Relaxed structures: Sb2Se3

In Sb2Se3, one Se atom in 24 (3-fold site) was replaced by As or I. All runs used one cell of 40 atoms, in which the atoms and the lattice relaxed.

As substituting for Se (3-fold site) in Sb2Se3 (Pnma), 1 in 24, relaxed in r2SCAN+D3(BJ):
40
Lattice="0 -7.9463 0 12.132 0 0.0243 0.0245 3.9731 11.4435" pbc="T T T"
Sb 1.8 -5.014 0.598
Se 7.619 -4.964 0.586
Se 7.619 -0.995 0.586
Sb 1.8 -0.946 0.598
Se 11.497 -4.955 1.532
Se 11.497 -1.005 1.532
Sb 6.433 -2.98 1.932
Sb 6.439 -6.953 1.966
As 2.647 -6.953 2.289
Se 2.542 -2.98 2.303
Se 8.622 -2.98 3.484
Se 8.637 0.993 3.489
Sb 0.383 0.993 3.698
Sb 0.298 -2.98 3.892
Se 5.463 -4.972 4.223
Se 5.463 -0.988 4.223
Se 1.566 -4.977 5.113
Se 1.566 -0.983 5.113
Sb 7.843 -4.962 5.282
Sb 7.843 -0.998 5.282
Sb 4.329 -2.98 6.171
Sb 4.34 0.993 6.159
Se 10.562 -2.98 6.323
Se 10.531 0.993 6.388
Se 6.707 -2.98 7.217
Se 6.706 0.993 7.226
Sb 11.779 -4.994 7.72
Sb 11.779 -0.966 7.72
Se 3.531 -4.966 7.951
Se 3.531 -0.994 7.951
Se 9.573 -1.019 9.216
Se 9.573 3.006 9.216
Sb 5.71 -0.991 9.512
Sb 5.71 2.977 9.512
Se 0.608 0.993 9.764
Se 0.647 -2.98 9.898
Se 4.523 -2.98 10.865
Se 4.521 0.993 10.853
Sb 10.444 -2.98 11.017
Sb 10.444 0.993 10.954

I substituting for Se (3-fold site) in Sb2Se3 (Pnma), 1 in 24, relaxed in r2SCAN+D3(BJ):
40
Lattice="0 -8.0949 0 12.0274 0 0.0019 0.0019 4.0474 11.6238" pbc="T T T"
Sb 1.683 -4.946 0.322
Sb 1.683 -1.125 0.322
Se 7.576 -5.043 0.614
Se 7.576 -1.028 0.614
Se 11.383 -5.093 1.434
Se 11.383 -0.978 1.434
Sb 6.449 -7.083 1.922
Sb 6.408 -3.036 1.942
Se 2.443 -3.036 2.19
I 2.707 -7.083 2.386
Se 8.536 -3.036 3.555
Se 8.552 1.012 3.56
Sb 0.309 -3.036 3.836
Se 5.384 -5.057 4.294
Se 5.384 -1.015 4.294
Sb 0.133 1.012 4.288
Se 1.47 -4.997 5.219
Se 1.47 -1.074 5.219
Sb 7.74 -5.058 5.345
Sb 7.74 -1.013 5.345
Sb 4.31 -3.036 6.247
Sb 4.31 1.012 6.224
Se 10.46 -3.036 6.508
Se 10.513 1.012 6.493
Se 6.677 -3.036 7.288
Se 6.676 1.012 7.262
Sb 11.675 -4.976 7.833
Sb 11.675 -1.095 7.833
Se 3.528 -5.065 8.026
Se 3.528 -1.007 8.026
Se 9.535 -0.966 9.396
Se 9.535 2.99 9.396
Sb 5.662 -1.012 9.63
Sb 5.662 3.035 9.63
Se 0.627 -3.036 10.062
Se 0.647 1.012 10.177
Se 4.532 -3.036 10.928
Se 4.493 1.012 10.965
Sb 10.3 -3.036 11.202
Sb 10.234 1.012 11.255

I substituting for Se (3-fold site) in Sb2Se3 (Pnma), 1 in 24, relaxed in PBE+D3(BJ):
40
Lattice="0 -8.0582 0 11.7184 0 0.0166 0.0161 4.0291 11.3914" pbc="T T T"
Sb 1.71 -4.922 0.318
Sb 1.71 -1.121 0.318
Se 7.381 -5.012 0.603
Se 7.381 -1.032 0.603
Se 11.083 -5.059 1.508
Se 11.083 -0.985 1.508
Sb 6.174 -7.051 1.909
Sb 6.107 -3.022 1.956
Se 2.475 -3.022 2.207
I 2.7 -7.051 2.383
Se 8.394 -3.022 3.449
Se 8.42 1.007 3.454
Sb 0.187 -3.022 3.708
Sb 0.014 1.007 4.08
Se 5.236 -5.036 4.178
Se 5.236 -1.008 4.178
Se 1.447 -5.007 5.104
Se 1.447 -1.037 5.104
Sb 7.635 -5.037 5.246
Sb 7.635 -1.007 5.246
Sb 4.119 -3.022 6.146
Sb 4.111 1.007 6.138
Se 10.182 -3.022 6.357
Se 10.199 1.007 6.398
Se 6.531 -3.022 7.201
Se 6.531 1.007 7.176
Sb 11.509 -4.959 7.641
Sb 11.509 -1.084 7.641
Se 3.366 -5.039 7.933
Se 3.366 -1.004 7.933
Se 9.243 -0.974 9.187
Se 9.243 2.989 9.187
Sb 5.652 -1.006 9.435
Sb 5.652 3.021 9.435
Se 0.666 -3.022 9.851
Se 0.661 1.007 9.925
Se 4.425 -3.022 10.738
Se 4.383 1.007 10.772
Sb 9.967 -3.022 10.955
Sb 9.92 1.007 11.054
